Relaxed structures: V2O5

In V2O5, every V atom was replaced by Nb, Sb or Ta. Each began in the structure of V2O5, and the atoms and the lattice relaxed within its symmetry.

V2O5 (Cmcm), unstable to distortion according to a learned potential, relaxed in PBE+D3(BJ) (VASP):
{"group": "Cmcm", "cell": {"a": 3.548, "b": 9.869, "c": 11.491}, "sites": [["O", "4c", 0, 0.231, 0.25], ["O", "8f", 0, 0.2492, 0.5681], ["O", "8f", 0, 0.4568, 0.1197], ["V", "8f", 0, 0.297, 0.1048]]}

Nb2O5 (Cmcm), relaxed in PBE+D3(BJ) (VASP):
{"group": "Cmcm", "cell": {"a": 3.808, "b": 9.938, "c": 10.425}, "sites": [["Nb", "8f", 0, 0.3677, 0.0768], ["O", "4c", 0, 0.3035, 0.25], ["O", "8f", 0, 0.1776, 0.5445], ["O", "8f", 0, 0.4544, 0.6121]]}

Sb2O5 (Cmcm), relaxed in PBE+D3(BJ) (VASP):
{"group": "Cmcm", "cell": {"a": 3.976, "b": 10.148, "c": 9.716}, "sites": [["O", "4c", 0, 0.2887, 0.25], ["O", "8f", 0, 0.1835, 0.5366], ["O", "8f", 0, 0.4494, 0.6211], ["Sb", "8f", 0, 0.3651, 0.0647]]}

Ta2O5 (Cmcm), relaxed in PBE+D3(BJ) (VASP):
{"group": "Cmcm", "cell": {"a": 3.829, "b": 10.078, "c": 10.297}, "sites": [["O", "4c", 0, 0.308, 0.25], ["O", "8f", 0, 0.179, 0.5437], ["O", "8f", 0, 0.4531, 0.6124], ["Ta", "8f", 0, 0.3681, 0.0724]]}

Nb2O5 (Cmcm), held on the lattice of V2O5, relaxed in PBE+D3(BJ) (VASP):
{"group": "Cmcm", "cell": {"a": 3.548, "b": 9.868, "c": 11.491}, "sites": [["Nb", "8f", 0, 0.3742, 0.088], ["O", "4c", 0, 0.3245, 0.25], ["O", "8f", 0, 0.1788, 0.545], ["O", "8f", 0, 0.4468, 0.6025]]}
